Relaxed structures: HfO2

Films of HfO2 with (001) faces were cut to different thicknesses. Each has the bulk's composition, and bare surfaces. The in-plane lattice was held at the bulk's, and all atoms relaxed.

The (001) surface of HfO2 (P42/mnm), 4.8 Å film, relaxed in PBE (Quantum ESPRESSO):
9
Lattice="4.8759 0 0 0 4.8759 0 0 0 16.2244" pbc="T T F"
O 3.848 1.028 6.56
Hf 2.438 2.438 6.628
O 1.028 3.848 6.56
Hf 0 0 8.112
O 1.503 1.503 8.112
O 3.372 3.372 8.112
Hf 2.438 2.438 9.596
O 3.848 1.028 9.664
O 1.028 3.848 9.664

The (001) surface of HfO2 (P42/mnm), 6.4 Å film, relaxed in PBE (Quantum ESPRESSO):
12
Lattice="4.8759 0 0 0 4.8759 0 0 0 17.8365" pbc="T T F"
O 3.823 1.053 6.423
O 1.053 3.823 6.423
Hf 2.438 2.438 6.875
Hf 0 0 7.731
O 1.449 1.449 8.212
O 3.427 3.427 8.212
O 3.887 0.989 9.624
O 0.989 3.887 9.624
Hf 2.438 2.438 10.106
Hf 0 0 10.962
O 1.385 1.385 11.414
O 3.491 3.491 11.414

The (001) surface of HfO2 (P42/mnm), 8.1 Å film, relaxed in PBE (Quantum ESPRESSO):
15
Lattice="4.8759 0 0 0 4.8759 0 0 0 19.4487" pbc="T T F"
O 3.849 1.027 6.51
O 1.027 3.849 6.51
Hf 2.438 2.438 6.685
Hf 0 0 7.961
O 1.491 1.491 8.111
O 3.385 3.385 8.111
O 3.925 0.951 9.724
Hf 2.438 2.438 9.724
O 0.951 3.925 9.724
O 1.491 1.491 11.338
O 3.385 3.385 11.338
Hf 0 0 11.488
Hf 2.438 2.438 12.763
O 3.849 1.027 12.939
O 1.027 3.849 12.939
